Relaxed structures: ZnSiP2

In ZnSiP2, one Si atom in 10 was replaced by Ti, Ru or Ir. All runs used one cell of 40 atoms, in which the atoms and the lattice relaxed.

ZnSiP2 (I-42d), relaxed in r2SCAN+D3(BJ)-ATM:
{"group": "I-42d", "cell": {"a": 5.357, "c": 10.431}, "sites": [["P", "8d", 0.2336, 0.75, 0.625], ["Si", "4b", 0, 0, 0.5], ["Zn", "4a", 0, 0, 0]]}

Ti substituting for Si in ZnSiP2 (I-42d), 1 in 10, relaxed in r2SCAN:
{"group": "I-4", "cell": {"a": 12.043, "c": 10.548}, "sites": [["P", "8g", 0.0428, 0.1531, 0.8674], ["P", "8g", 0.0473, 0.6539, 0.621], ["P", "8g", 0.054, 0.6442, 0.1269], ["P", "8g", 0.0581, 0.1532, 0.3756], ["P", "8g", 0.2418, 0.7467, 0.8756], ["Si", "2c", 0, 0.5, 0.25], ["Si", "8g", 0.1002, 0.7961, 0.7459], ["Si", "8g", 0.1003, 0.3005, 0.4992], ["Ti", "2a", 0, 0, 0], ["Zn", "2b", 0, 0, 0.5], ["Zn", "2d", 0, 0.5, 0.75], ["Zn", "8g", 0.0991, 0.2996, 0.0024], ["Zn", "8g", 0.1005, 0.7996, 0.2537]]}

Ti substituting for Si in ZnSiP2 (I-42d), 1 in 10, relaxed in PBEsol:
{"group": "I-4", "cell": {"a": 11.983, "c": 10.524}, "sites": [["P", "8g", 0.0432, 0.153, 0.8678], ["P", "8g", 0.048, 0.6528, 0.6208], ["P", "8g", 0.0537, 0.6451, 0.127], ["P", "8g", 0.0571, 0.1527, 0.3754], ["P", "8g", 0.2428, 0.747, 0.8755], ["Si", "2c", 0, 0.5, 0.25], ["Si", "8g", 0.1002, 0.3005, 0.4991], ["Si", "8g", 0.1004, 0.7959, 0.7458], ["Ti", "2a", 0, 0, 0], ["Zn", "2b", 0, 0, 0.5], ["Zn", "2d", 0, 0.5, 0.75], ["Zn", "8g", 0.0991, 0.2991, 0.0026], ["Zn", "8g", 0.1005, 0.7998, 0.2535]]}

Ti substituting for Si in ZnSiP2 (I-42d), 1 in 10, relaxed in r2SCAN+D3(BJ)-ATM:
{"group": "I-4", "cell": {"a": 11.997, "c": 10.512}, "sites": [["P", "8g", 0.043, 0.1532, 0.8673], ["P", "8g", 0.0474, 0.6536, 0.6209], ["P", "8g", 0.054, 0.6443, 0.127], ["P", "8g", 0.0579, 0.1531, 0.3756], ["P", "8g", 0.242, 0.7468, 0.8755], ["Si", "2c", 0, 0.5, 0.25], ["Si", "8g", 0.1003, 0.7961, 0.7458], ["Si", "8g", 0.1003, 0.3006, 0.4992], ["Ti", "2a", 0, 0, 0], ["Zn", "2b", 0, 0, 0.5], ["Zn", "2d", 0, 0.5, 0.75], ["Zn", "8g", 0.0991, 0.2995, 0.0025], ["Zn", "8g", 0.1004, 0.7996, 0.2537]]}

Ru substituting for Si in ZnSiP2 (I-42d), 1 in 10, relaxed in r2SCAN:
{"group": "I-4", "cell": {"a": 12.012, "c": 10.495}, "sites": [["P", "8g", 0.0426, 0.146, 0.8744], ["P", "8g", 0.0472, 0.6552, 0.6235], ["P", "8g", 0.0534, 0.6439, 0.1255], ["P", "8g", 0.057, 0.1535, 0.3755], ["P", "8g", 0.2427, 0.7465, 0.8746], ["Ru", "2a", 0, 0, 0], ["Si", "2c", 0, 0.5, 0.25], ["Si", "8g", 0.0997, 0.7989, 0.748], ["Si", "8g", 0.1, 0.3004, 0.4999], ["Zn", "2b", 0, 0, 0.5], ["Zn", "2d", 0, 0.5, 0.75], ["Zn", "8g", 0.0996, 0.2989, 0.0005], ["Zn", "8g", 0.0998, 0.8, 0.251]]}

Ru substituting for Si in ZnSiP2 (I-42d), 1 in 10, relaxed in PBEsol:
{"group": "I-4", "cell": {"a": 11.953, "c": 10.468}, "sites": [["P", "8g", 0.0434, 0.1457, 0.8752], ["P", "8g", 0.0478, 0.6542, 0.6236], ["P", "8g", 0.0529, 0.6448, 0.1254], ["P", "8g", 0.056, 0.153, 0.3754], ["P", "8g", 0.2434, 0.747, 0.8746], ["Ru", "2a", 0, 0, 0], ["Si", "2c", 0, 0.5, 0.25], ["Si", "8g", 0.0994, 0.799, 0.7482], ["Si", "8g", 0.0999, 0.3004, 0.4999], ["Zn", "2b", 0, 0, 0.5], ["Zn", "2d", 0, 0.5, 0.75], ["Zn", "8g", 0.0997, 0.2987, 0.0004], ["Zn", "8g", 0.1, 0.8, 0.251]]}

Ru substituting for Si in ZnSiP2 (I-42d), 1 in 10, relaxed in r2SCAN+D3(BJ)-ATM:
{"group": "I-4", "cell": {"a": 11.966, "c": 10.457}, "sites": [["P", "8g", 0.0428, 0.1462, 0.8743], ["P", "8g", 0.0473, 0.655, 0.6235], ["P", "8g", 0.0534, 0.644, 0.1255], ["P", "8g", 0.0569, 0.1534, 0.3755], ["P", "8g", 0.2428, 0.7466, 0.8746], ["Ru", "2a", 0, 0, 0], ["Si", "2c", 0, 0.5, 0.25], ["Si", "8g", 0.0997, 0.7989, 0.748], ["Si", "8g", 0.1, 0.3004, 0.4999], ["Zn", "2b", 0, 0, 0.5], ["Zn", "2d", 0, 0.5, 0.75], ["Zn", "8g", 0.0996, 0.2989, 0.0005], ["Zn", "8g", 0.0998, 0.8001, 0.2511]]}

Ir substituting for Si in ZnSiP2 (I-42d), 1 in 10, spin-polarized, relaxed in r2SCAN:
{"group": "I-4", "cell": {"a": 11.972, "c": 10.573}, "sites": [["Ir", "2a", 0, 0, 0], ["P", "8g", 0.0435, 0.143, 0.8681], ["P", "8g", 0.0486, 0.6541, 0.6229], ["P", "8g", 0.0526, 0.6447, 0.1258], ["P", "8g", 0.0568, 0.1547, 0.3777], ["P", "8g", 0.24, 0.7479, 0.8754], ["Si", "2c", 0, 0.5, 0.25], ["Si", "8g", 0.0992, 0.7998, 0.7454], ["Si", "8g", 0.1, 0.3022, 0.5005], ["Zn", "2b", 0, 0, 0.5], ["Zn", "2d", 0, 0.5, 0.75], ["Zn", "8g", 0.0983, 0.2949, 0.9988], ["Zn", "8g", 0.1007, 0.7979, 0.2552]]}

Ir substituting for Si in ZnSiP2 (I-42d), 1 in 10, spin-polarized, relaxed in PBEsol:
{"group": "I-4", "cell": {"a": 11.957, "c": 10.476}, "sites": [["Ir", "2a", 0, 0, 0], ["P", "8g", 0.0443, 0.1461, 0.8739], ["P", "8g", 0.0476, 0.654, 0.6233], ["P", "8g", 0.0529, 0.6451, 0.1256], ["P", "8g", 0.0562, 0.1529, 0.3754], ["P", "8g", 0.2426, 0.7475, 0.8751], ["Si", "2c", 0, 0.5, 0.25], ["Si", "8g", 0.0989, 0.7988, 0.7481], ["Si", "8g", 0.1, 0.3004, 0.4997], ["Zn", "2b", 0, 0, 0.5], ["Zn", "2d", 0, 0.5, 0.75], ["Zn", "8g", 0.0994, 0.2985, 0.0002], ["Zn", "8g", 0.1003, 0.7995, 0.2522]]}

Ir substituting for Si in ZnSiP2 (I-42d), 1 in 10, spin-polarized, relaxed in r2SCAN+D3(BJ)-ATM:
{"group": "I-4", "cell": {"a": 11.926, "c": 10.536}, "sites": [["Ir", "2a", 0, 0, 0], ["P", "8g", 0.0438, 0.1432, 0.8679], ["P", "8g", 0.0487, 0.6539, 0.6228], ["P", "8g", 0.0525, 0.6449, 0.1258], ["P", "8g", 0.0566, 0.1546, 0.3777], ["P", "8g", 0.2401, 0.748, 0.8755], ["Si", "2c", 0, 0.5, 0.25], ["Si", "8g", 0.0992, 0.7998, 0.7453], ["Si", "8g", 0.1, 0.3022, 0.5005], ["Zn", "2b", 0, 0, 0.5], ["Zn", "2d", 0, 0.5, 0.75], ["Zn", "8g", 0.0982, 0.2948, 0.9988], ["Zn", "8g", 0.1007, 0.7977, 0.2554]]}
